Relaxed structures: Li2PbGeS3Se

One point defect at a time was put into Li2PbGeS3Se: Ge-on-Pb antisite; Se-on-Pb antisite. The perfect cell has 32 atoms. Its lattice was held, and the atoms relaxed.

Li2PbGeS3Se (Cm), relaxed in r2SCAN (VASP):
{"group": "Cm", "cell": {"a": 8.0, "b": 9.237, "c": 6.128, "beta": 129.85}, "sites": [["Ge", "2a", 0.0259, 0, 0.5175], ["Li", "4b", 0.4987, 0.2587, 0.9991], ["Pb", "2a", 0.497, 0, 0.4725], ["S", "2a", 0.0632, 0, 0.909], ["S", "4b", 0.1778, 0.197, 0.5054], ["Se", "2a", 0.1551, 0.5, 0.1104]]}

A neutral Ge-on-Pb antisite in Li2PbGeS3Se (Cm), 32-atom cell, relaxed in r2SCAN (VASP):
32
Lattice="0 9.2373 0 -0.1332 0 -9.4096 -7.9339 -4.6187 4.6939" pbc="T T T"
S -3.495 -1.866 -7.063
Ge -2.241 -0.018 -7.14
S -3.602 1.747 -7.099
Pb -2.249 4.796 -6.947
Se -0.918 -0.008 -5.215
Se -4.95 4.636 -5.236
Li -8.038 -2.464 -4.686
Li -4.119 -2.221 -4.728
Li -4.113 2.259 -4.723
Li -7.984 2.434 -4.715
Li -0.079 2.368 -4.713
S -4.923 0.006 -4.261
S -0.969 4.643 -4.284
Ge -6.147 -0.079 -2.421
S -7.584 1.588 -2.41
S -3.399 2.684 -2.406
Ge -2.164 4.503 -2.43
S -3.593 6.273 -2.383
S -7.144 -2.098 -2.348
Pb -2.07 0.17 -2.326
Ge -5.74 5.09 -2.146
Se -4.824 0.029 -0.492
Se -0.85 4.63 -0.496
Li -7.945 2.255 -0.071
Li -4.033 2.438 -0.036
Li -3.923 6.923 0.027
S -0.943 -0.021 0.399
S -4.905 4.715 0.361
Ge -6.135 4.612 2.231
S -7.478 -2.864 2.306
S -7.318 2.736 2.269
Pb -5.992 0.141 2.421

A neutral Ge-on-Pb antisite in Li2PbGeS3Se (Cm), 32-atom cell, relaxed in PBEsol (Quantum ESPRESSO):
32
Lattice="0 9.18 0 -0.1203 0 -9.4002 -7.7107 -4.59 4.6969" pbc="T T T"
S -3.43 -1.851 -7.051
Ge -2.152 -0.013 -7.148
S -3.499 1.769 -7.078
Pb -2.194 4.729 -6.938
Se -0.797 -0.021 -5.233
Se -4.81 4.608 -5.188
Li -7.754 -2.435 -4.677
Li -3.935 -2.218 -4.708
Li -3.97 2.236 -4.715
Li -7.693 2.436 -4.694
Li -0.067 2.369 -4.705
S -4.752 -0.009 -4.277
S -0.918 4.614 -4.29
Ge -5.972 -0.084 -2.423
S -7.38 1.616 -2.405
S -3.378 2.675 -2.391
Ge -2.119 4.486 -2.425
S -3.52 6.263 -2.376
S -7.026 -2.073 -2.333
Pb -2.047 0.14 -2.326
Ge -5.674 5.005 -2.095
Se -4.658 0.02 -0.477
Se -0.805 4.614 -0.474
Li -7.666 2.215 -0.066
Li -3.88 2.426 -0.011
Li -3.729 6.871 0.016
S -0.898 -0.017 0.354
S -4.748 4.688 0.353
Ge -5.974 4.593 2.237
S -7.292 -2.797 2.309
S -7.178 2.725 2.273
Pb -5.86 0.085 2.422

A neutral Se-on-Pb antisite in Li2PbGeS3Se (Cm), 32-atom cell, relaxed in r2SCAN (VASP):
32
Lattice="0 9.2373 0 -0.1332 0 -9.4096 -7.9339 -4.6187 4.6939" pbc="T T T"
Ge -2.264 0.033 -7.277
S -3.538 -1.731 -7.096
S -3.461 1.853 -6.998
Pb -2.456 4.605 -6.92
Se -0.708 -0.13 -5.395
Se -4.891 4.689 -5.11
Li -7.924 -2.423 -4.695
Li -4.073 -2.196 -4.624
Li -4.175 2.319 -4.62
S -4.951 0.041 -4.302
S -0.917 4.565 -4.261
S -7.548 1.842 -2.656
Ge -6.183 -0.042 -2.472
S -7.48 -1.761 -2.4
Ge -2.152 4.681 -2.419
S -3.261 6.587 -2.364
S -3.436 2.865 -2.336
Pb -2.19 0.123 -2.188
Se -6.59 3.608 -1.634
Se -4.869 0.131 -0.545
Se -0.782 4.594 -0.495
Li -0.112 7.067 -0.212
Li -4.054 -2.289 -0.077
Li -7.853 -2.215 -0.051
Li -4.054 2.515 0.017
Li -7.948 2.112 0.127
S -0.937 0.052 0.293
S -4.628 4.749 0.578
S -7.334 -2.795 2.278
S -7.251 2.852 2.276
Ge -5.983 4.679 2.311
Pb -6.178 -0.018 2.508

A neutral Se-on-Pb antisite in Li2PbGeS3Se (Cm), 32-atom cell, relaxed in PBEsol (Quantum ESPRESSO):
32
Lattice="0 9.18 0 -0.1203 0 -9.4002 -7.7107 -4.59 4.6969" pbc="T T T"
Ge -2.121 0.028 -7.213
S -3.47 -1.721 -7.076
S -3.352 1.868 -6.955
Pb -2.197 4.523 -6.891
Se -0.645 -0.131 -5.304
Se -4.775 4.623 -5.155
Li -7.726 -2.394 -4.694
Li -3.944 -2.217 -4.691
Li -4.047 2.274 -4.605
S -4.778 0.005 -4.296
S -0.98 4.483 -4.262
S -7.303 1.907 -2.613
Ge -6.054 0.023 -2.477
S -7.405 -1.696 -2.402
Ge -2.199 4.687 -2.399
S -3.326 6.586 -2.386
Pb -2.059 -0.065 -2.278
S -3.56 2.885 -2.255
Se -6.028 3.608 -1.412
Se -4.764 0.1 -0.507
Se -0.811 4.614 -0.497
Li -7.584 -2.242 -0.057
Li -3.823 -2.213 -0.041
Li -7.603 2.001 -0.018
Li -3.889 2.439 0.129
S -0.897 0.032 0.279
S -4.61 4.783 0.44
S -7.208 2.883 2.211
S -7.179 -2.686 2.301
Ge -5.888 4.682 2.271
Pb -5.913 -0.072 2.48
Li -7.666 2.463 4.516
